Relaxed structures: FeI2

Biaxial strain was applied to a sheet of FeI2 in its plane. Positive strain is tensile. Only the atoms relaxed in the strained cells.

A sheet of FeI2, spin-polarized, relaxed in PBE (Quantum ESPRESSO):
3
Lattice="4.0192 0 0 -2.0096 3.4807 0 0 0 16.2416" pbc="T T F"
I 2.01 1.16 6.508
Fe 0 0 8.121
I 0 2.32 9.734

A sheet of FeI2, +0.5% biaxial strain in its plane, spin-polarized, not the ground state, relaxed in PBE (Quantum ESPRESSO):
3
Lattice="4.0407 0 0 -2.0203 3.4993 0 0 0 16.2416" pbc="T T F"
I 2.02 1.166 6.516
Fe 0 0 8.121
I 0 2.333 9.726

A sheet of FeI2, +0.5% biaxial strain in its plane, spin-polarized, not the ground state, relaxed in PBEsol (GPAW):
3
Lattice="3.935 0 0 -1.9675 3.4078 0 0 0 16.2416" pbc="T T F"
I 1.967 1.136 6.519
Fe 0 0 8.121
I 0 2.272 9.723

A sheet of FeI2, +1% biaxial strain in its plane, spin-polarized, not the ground state, relaxed in PBE (Quantum ESPRESSO):
3
Lattice="4.0608 0 0 -2.0304 3.5167 0 0 0 16.2416" pbc="T T F"
I 2.03 1.172 6.523
Fe 0 0 8.121
I 0 2.344 9.719

A sheet of FeI2, +1% biaxial strain in its plane, spin-polarized, not the ground state, relaxed in PBEsol (GPAW):
3
Lattice="3.9546 0 0 -1.9773 3.4248 0 0 0 16.2416" pbc="T T F"
I 1.977 1.142 6.526
Fe 0 0 8.121
I 0 2.283 9.715

A sheet of FeI2, +2% biaxial strain in its plane, spin-polarized, not the ground state, relaxed in PBE (Quantum ESPRESSO):
3
Lattice="4.101 0 0 -2.0505 3.5515 0 0 0 16.2416" pbc="T T F"
I 2.05 1.184 6.538
Fe 0 0 8.121
I 0 2.368 9.704

A sheet of FeI2, +2% biaxial strain in its plane, spin-polarized, not the ground state, relaxed in PBEsol (GPAW):
3
Lattice="3.9937 0 0 -1.9969 3.4587 0 0 0 16.2416" pbc="T T F"
I 1.997 1.153 6.542
Fe 0 0 8.121
I 0 2.306 9.7

A sheet of FeI2, +2% biaxial strain in its plane, spin-polarized, not the ground state, relaxed in r2SCAN (VASP):
3
Lattice="4.1102 0 0 -2.0551 3.5595 0 0 0 16.2416" pbc="T T F"
I 2.055 1.187 6.541
Fe 0 0 8.121
I 0 2.373 9.701
